Relaxed structures: BaSrTi2O6

Hydrostatic pressure was applied to BaSrTi2O6. The atoms and the lattice relaxed at each pressure.

BaSrTi2O6 (Pm), at 2 GPa, relaxed in PBE (Quantum ESPRESSO):
{"group": "Pm", "cell": {"a": 4.006, "b": 3.948, "c": 7.997, "beta": 90.27}, "sites": [["Ba", "1a", 0.0031, 0, 0.9981], ["O", "1a", 0.4851, 0, 0.7486], ["O", "1a", 0.4871, 0, 0.2648], ["O", "1b", 0.4829, 0.5, 0.5061], ["O", "1b", 0.4919, 0.5, 0.011], ["O", "1b", 0.9819, 0.5, 0.7461], ["O", "1b", 0.9828, 0.5, 0.2647], ["Sr", "1a", 0.0125, 0, 0.4959], ["Ti", "1b", 0.515, 0.5, 0.7366], ["Ti", "1b", 0.5174, 0.5, 0.2481]]}

BaSrTi2O6 (Pm), at 4 GPa, relaxed in PBE (Quantum ESPRESSO):
{"group": "Pm", "cell": {"a": 3.979, "b": 3.94, "c": 7.943, "beta": 90.18}, "sites": [["Ba", "1a", 0.0018, 0, 0.9989], ["O", "1a", 0.4872, 0, 0.7477], ["O", "1a", 0.4884, 0, 0.2641], ["O", "1b", 0.4845, 0.5, 0.5053], ["O", "1b", 0.4921, 0.5, 0.009], ["O", "1b", 0.9849, 0.5, 0.746], ["O", "1b", 0.9852, 0.5, 0.2641], ["Sr", "1a", 0.0091, 0, 0.4973], ["Ti", "1b", 0.5124, 0.5, 0.7385], ["Ti", "1b", 0.5143, 0.5, 0.2493]]}

BaSrTi2O6 (Pm), at 6 GPa, relaxed in PBE (Quantum ESPRESSO):
{"group": "Pm", "cell": {"a": 3.957, "b": 3.931, "c": 7.898, "beta": 90.11}, "sites": [["Ba", "1a", 0.0007, 0, 0.9996], ["O", "1a", 0.4889, 0, 0.7468], ["O", "1a", 0.4896, 0, 0.2634], ["O", "1b", 0.4862, 0.5, 0.5045], ["O", "1b", 0.4924, 0.5, 0.0073], ["O", "1b", 0.9873, 0.5, 0.7457], ["O", "1b", 0.9874, 0.5, 0.2635], ["Sr", "1a", 0.0063, 0, 0.4984], ["Ti", "1b", 0.5098, 0.5, 0.7403], ["Ti", "1b", 0.5113, 0.5, 0.2506]]}
